Relaxed structures: Sc2AlIn3N6

Hydrostatic pressure was applied to Sc2AlIn3N6. The atoms and the lattice relaxed at each pressure.

Sc2AlIn3N6 (P1), at 2.5 GPa, relaxed in PBE (VASP):
12
Lattice="-2.985 -1.5143 -4.9739 3.0008 -1.5138 -4.9748 -0.0251 -4.2466 4.974" pbc="T T T"
In 0.469 -2.771 -9.095
N -0.466 -3.053 -7.168
Sc 0.52 -1.787 -5.821
N 0.35 -4.969 -4.914
N -0.464 -1.868 -3.986
Sc -0.494 -3.851 -3.326
Al 2.474 -3.389 -1.667
N 0.657 -4.024 -1.548
N -0.551 -0.909 -0.619
In -0.5 -2.962 0.004
N 0.464 -2.862 1.984
In 0.506 -4.982 2.529

Sc2AlIn3N6 (P1), at 5 GPa, relaxed in PBE (VASP):
12
Lattice="-2.9691 -1.505 -4.9499 2.9862 -1.5041 -4.9518 -0.0261 -4.2183 4.95" pbc="T T T"
In 0.466 -2.752 -9.05
N -0.464 -3.033 -7.135
Sc 0.518 -1.777 -5.794
N 0.348 -4.935 -4.893
N -0.461 -1.85 -3.968
Sc -0.491 -3.825 -3.311
Al 2.461 -3.367 -1.66
N 0.654 -3.998 -1.543
N -0.547 -0.907 -0.615
In -0.497 -2.95 0.004
N 0.461 -2.84 1.973
In 0.503 -4.947 2.519

Sc2AlIn3N6 (P1), at 7.5 GPa, relaxed in PBE (VASP):
12
Lattice="-2.9542 -1.4963 -4.928 2.9729 -1.495 -4.931 -0.0271 -4.1911 4.928" pbc="T T T"
In 0.463 -2.735 -9.01
N -0.461 -3.015 -7.105
Sc 0.517 -1.769 -5.769
N 0.347 -4.903 -4.874
N -0.459 -1.833 -3.951
Sc -0.488 -3.8 -3.297
Al 2.45 -3.346 -1.654
N 0.652 -3.973 -1.539
N -0.543 -0.904 -0.611
In -0.494 -2.94 0.005
N 0.459 -2.819 1.963
In 0.501 -4.914 2.51
